Crystal record: WRu4Ir (Amm2)

This crystal was built from MoRu4Ir (Amm2; itself made from Ru by substitution) by replacing Mo by W.

VASP relaxed the cell in r2SCAN, with PBE PAW potentials (Ru_pv, W_sv, Ir), a 450 eV cutoff, Gaussian smearing of 0.1 eV. A copy was also relaxed with the machine-learned potential SevenNet-l3i5.

Computing times, on virtual CPUs of a shared server
Method | k-points | One run
r2SCAN (VASP) | 12×8×12 | not given
r2SCAN (GPAW) | 12×8×12 | 12 min on 8 CPUs
TPSS (Quantum ESPRESSO) | 12×8×12 | not given
SevenNet-l3i5 | n/a | under 1 s on 1 CPU
One run is the wall time to compute the 6-atom cell from scratch, at fixed geometry with those k-points, plus any analysis of its bands, orbitals and charges, which differs between methods.

The density of states is a broadened average over interpolated bands, and can be 20% or more from the value at the Fermi level itself.

The crystal is orthorhombic (Amm2). Its primitive cell in extended XYZ format, in Å:
6
Lattice="0 -2.7404 0 4.3304 0 0 0 1.3702 7.1052" pbc="T T T"
W 0 -1.37 5.499
Ru 2.165 0 6.312
Ru 0 0 3.172
Ru 2.165 -1.37 3.951
Ru 0 -1.37 0.819
Ir 2.165 0 1.562

Method | Formation energy (eV/atom) | Volume per atom (Å³) | Bulk modulus (GPa) | Density of states at E_F (states/eV per atom)
r2SCAN | −0.056 | 14.05 | n/a | 0.81
SevenNet-l3i5 | −0.063 | 14.37 | 334 | n/a

It has no band gap in r2SCAN, and the states at the Fermi level are mainly Ru d.

At 0 K, SevenNet-l3i5 finds no imaginary vibration in a supercell of 48 atoms.